Relaxed structures: Sn3Ge3Si2

Biaxial strain was applied to Sn3Ge3Si2 in the (11-20) plane. Positive strain is tensile. The atoms and the rest of the lattice relaxed, so that the only stress is the imposed one.

Sn3Ge3Si2 (P3m1), relaxed in PBEsol (VASP):
{"group": "P3m1", "cell": {"a": 4.189, "c": 13.802}, "sites": [["Ge", "1a", 0, 0, 0.1075], ["Ge", "1a", 0, 0, 0.5868], ["Ge", "1c", "2/3", "1/3", 0.8471], ["Si", "1b", "1/3", "2/3", 0.1594], ["Si", "1b", "1/3", "2/3", 0.3313], ["Sn", "1a", 0, 0, 0.3964], ["Sn", "1a", 0, 0, 0.9159], ["Sn", "1c", "2/3", "1/3", 0.6556]]}

Sn3Ge3Si2 (P3m1), -1% biaxial strain in the (11-20) plane, relaxed in PBEsol (VASP):
{"group": "Cm", "cell": {"a": 7.183, "b": 4.218, "c": 13.664, "beta": 90.0}, "sites": [["Ge", "2a", 0.0008, 0, 0.5871], ["Ge", "2a", 0.1641, 0.5, 0.8474], ["Ge", "2a", 0.4999, 0.5, 0.1079], ["Si", "2a", 0.3349, 0, 0.1588], ["Si", "2a", 0.3354, 0, 0.3316], ["Sn", "2a", 0.1651, 0.5, 0.6554], ["Sn", "2a", 0.4998, 0.5, 0.9158], ["Sn", "2a", 0.4999, 0.5, 0.3961]]}

Sn3Ge3Si2 (P3m1), -0.5% biaxial strain in the (11-20) plane, relaxed in PBEsol (VASP):
{"group": "Cm", "cell": {"a": 7.219, "b": 4.203, "c": 13.733, "beta": 90.0}, "sites": [["Ge", "2a", 0.0004, 0, 0.5869], ["Ge", "2a", 0.1655, 0.5, 0.8472], ["Ge", "2a", 0.4999, 0.5, 0.1077], ["Si", "2a", 0.334, 0, 0.1591], ["Si", "2a", 0.3343, 0, 0.3315], ["Sn", "2a", 0.166, 0.5, 0.6555], ["Sn", "2a", 0.4999, 0.5, 0.3963], ["Sn", "2a", 0.5, 0.5, 0.9158]]}

Sn3Ge3Si2 (P3m1), +0.5% biaxial strain in the (11-20) plane, relaxed in PBEsol (VASP):
{"group": "Cm", "cell": {"a": 7.292, "b": 4.176, "c": 13.871, "beta": 90.0}, "sites": [["Ge", "2a", 0.0001, 0, 0.8926], ["Ge", "2a", 0.0004, 0, 0.4133], ["Ge", "2a", 0.332, 0, 0.1531], ["Si", "2a", 0.1674, 0.5, 0.8404], ["Si", "2a", 0.1676, 0.5, 0.6688], ["Sn", "2a", 0.3327, 0, 0.3443], ["Sn", "2a", 0.4998, 0.5, 0.084], ["Sn", "2a", 0.5, 0.5, 0.6035]]}

Sn3Ge3Si2 (P3m1), +1% biaxial strain in the (11-20) plane, relaxed in PBEsol (VASP):
{"group": "Cm", "cell": {"a": 7.328, "b": 4.163, "c": 13.94, "beta": 90.0}, "sites": [["Ge", "2a", 0.0003, 0, 0.8927], ["Ge", "2a", 0.0008, 0, 0.4135], ["Ge", "2a", 0.3307, 0, 0.1532], ["Si", "2a", 0.1681, 0.5, 0.8402], ["Si", "2a", 0.1686, 0.5, 0.669], ["Sn", "2a", 0.3319, 0, 0.3442], ["Sn", "2a", 0.4996, 0.5, 0.0838], ["Sn", "2a", 0.5, 0.5, 0.6035]]}

Sn3Ge3Si2 (P3m1), +1% biaxial strain in the (11-20) plane, other dimensions held, relaxed in PBEsol (VASP):
{"group": "Cm", "cell": {"a": 7.328, "b": 4.189, "c": 13.94, "beta": 90.0}, "sites": [["Ge", "2a", 0.0002, 0, 0.8927], ["Ge", "2a", 0.0006, 0, 0.4133], ["Ge", "2a", 0.3316, 0, 0.1531], ["Si", "2a", 0.1676, 0.5, 0.8402], ["Si", "2a", 0.1679, 0.5, 0.6688], ["Sn", "2a", 0, 0, 0.6035], ["Sn", "2a", 0.3326, 0, 0.3443], ["Sn", "2a", 0.4996, 0.5, 0.084]]}
